Relaxed structures: Pb5CdTe6

A uniaxial stress strained Pb5CdTe6 along [010]. Positive strain is tensile. Indices refer to the conventional cell of the ordered crystal (C2/m). On the cubic axes of the simpler crystal in which Cd and Pb aren't told apart, [010] is of the type <110>. The atoms and the rest of the lattice relaxed, so that the only stress is the imposed one.

Pb5CdTe6 (C2/m), +1.5% uniaxial strain along [010], relaxed in PBE:
{"group": "C2/m", "cell": {"a": 23.671, "b": 4.665, "c": 7.926, "beta": 109.17}, "sites": [["Cd", "2b", 0, 0.5, 0], ["Pb", "2c", 0, 0, 0.5], ["Pb", "4i", 0.163, 0.5, 0.8317], ["Pb", "4i", 0.1667, 0, 0.3309], ["Te", "4i", 0.077, 0, 0.9228], ["Te", "4i", 0.0804, 0.5, 0.3988], ["Te", "4i", 0.2482, 0, 0.7549]]}

Pb5CdTe6 (C2/m), +3% uniaxial strain along [010], relaxed in PBE:
{"group": "C2/m", "cell": {"a": 23.512, "b": 4.734, "c": 7.897, "beta": 108.98}, "sites": [["Cd", "2b", 0, 0.5, 0], ["Pb", "2c", 0, 0, 0.5], ["Pb", "4i", 0.163, 0.5, 0.8325], ["Pb", "4i", 0.1667, 0, 0.33], ["Te", "4i", 0.0776, 0, 0.922], ["Te", "4i", 0.0799, 0.5, 0.3959], ["Te", "4i", 0.2483, 0, 0.7551]]}

Pb5CdTe6 (C2/m), +4.5% uniaxial strain along [010], relaxed in PBE:
{"group": "C2/m", "cell": {"a": 23.371, "b": 4.803, "c": 7.869, "beta": 108.82}, "sites": [["Cd", "2b", 0, 0.5, 0], ["Pb", "2c", 0, 0, 0.5], ["Pb", "4i", 0.1631, 0.5, 0.8336], ["Pb", "4i", 0.1667, 0, 0.329], ["Te", "4i", 0.0783, 0, 0.9211], ["Te", "4i", 0.0792, 0.5, 0.3925], ["Te", "4i", 0.2485, 0, 0.7551]]}

Pb5CdTe6 (C2/m), +4.5% uniaxial strain along [010], other dimensions held, relaxed in PBE:
{"group": "C2/m", "cell": {"a": 23.842, "b": 4.803, "c": 7.955, "beta": 109.39}, "sites": [["Cd", "2b", 0, 0.5, 0], ["Pb", "2c", 0, 0, 0.5], ["Pb", "4i", 0.164, 0.5, 0.8383], ["Pb", "4i", 0.166, 0, 0.3264], ["Te", "4i", 0.0777, 0.5, 0.3865], ["Te", "4i", 0.0798, 0, 0.9193], ["Te", "4i", 0.2493, 0, 0.755]]}
